Relaxed structures: MoO3

In MoO3, every O atom was replaced by S or Se. Each began in the structure of MoO3, and the atoms and the lattice relaxed within its symmetry.

MoO3 (P63), relaxed in PBEsol (VASP):
{"group": "P6_3", "cell": {"a": 4.937, "c": 4.596}, "sites": [["Mo", "2b", "1/3", "2/3", 0.0012], ["O", "6c", 0.0002, 0.6243, 0.3155]]}

MoS3 (P63), unstable to distortion according to a learned potential, relaxed in r2SCAN (VASP):
{"group": "P6_3", "cell": {"a": 6.023, "c": 5.414}, "sites": [["Mo", "2b", "1/3", "2/3", 0], ["S", "6c", 0.0054, 0.3459, 0.8159]]}

MoS3 (P63), unstable to distortion according to a learned potential, relaxed in PBEsol (VASP):
{"group": "P6_3", "cell": {"a": 5.963, "c": 5.2}, "sites": [["Mo", "2b", "1/3", "2/3", 0.0166], ["S", "6c", 0.0039, 0.3437, 0.8104]]}

MoSe3 (P6322), unstable to distortion according to a learned potential, relaxed in r2SCAN (VASP) (doubtful: the cell's symmetry or starting geometry may have kept it from a lower structure):
{"group": "P6_322", "cell": {"a": 6.296, "c": 5.444}, "sites": [["Mo", "2d", "1/3", "2/3", 0.75], ["Se", "6g", 0, 0.3415, 0.5]]}

MoSe3 (P6322), unstable to distortion according to a learned potential, relaxed in PBEsol (VASP):
{"group": "P6_322", "cell": {"a": 6.233, "c": 5.33}, "sites": [["Mo", "2d", "1/3", "2/3", 0.75], ["Se", "6g", 0, 0.336, 0.5]]}
